Computed properties of ScSb3STe5 (R3m)

ScSb3STe5 was derived from BiSb3STe5 (R3m; itself made from BiSb3Te6 by substitution) by replacing Bi by Sc.

Method
The geometry is from PBE+D3(BJ) (VASP, 450 eV cutoff) under symmetry constraints. Values from the machine-learned potential MACE-MPA-0+D3(BJ) follow a separate relaxation.

Computing times, on virtual CPUs of a shared server
Method | k-points | One run
PBE+D3(BJ) (VASP) | 7×7×7 | 3.3 min on 8 CPUs
MACE-MPA-0+D3(BJ) | n/a | under 1 s on 1 CPU
One run is the wall time to compute the 10-atom cell from scratch, at fixed geometry with those k-points, plus any analysis of its bands, orbitals and charges, which differs between methods.

Spin-orbit coupling is left out of the properties listed below, though the crystal holds Te. The formation energy's elemental references include the S8 molecule.

Structure
The crystal is trigonal (R3m). Its primitive cell in POSCAR format:
ScSb3STe5
1.0
-4.1523 0 0
-2.0762 -3.596 0
2.0762 1.1987 19.5038
S Sb Te Sc
1 3 5 1
Direct
0.6061 0.6061 0.8185
0.2953 0.2953 0.8861
0.6979 0.6979 0.0939
0.2026 0.2026 0.6077
0.3945 0.3945 0.1836
0.8985 0.8985 0.6955
0.1086 0.1086 0.3257
0.9953 0.9953 0.9859
0.499 0.499 0.4969
0.8021 0.8021 0.4062

Sc has 6 Te at 2.87 to 2.98 Å.

Stability
At 0 K, MACE-MPA-0+D3(BJ) finds no imaginary vibration in a supercell of 40 atoms.

Properties
Band gap (eV): PBE+D3(BJ) gives 0.21
Formation energy (eV/atom): PBE+D3(BJ) gives −0.416, MACE-MPA-0+D3(BJ) gives −0.427
Volume per atom (Å³): PBE+D3(BJ) gives 29.12, MACE-MPA-0+D3(BJ) gives 29.16
Bulk modulus (GPa): MACE-MPA-0+D3(BJ) gives 36

The PBE+D3(BJ) gap is so narrow that the bands may be crossed or inverted.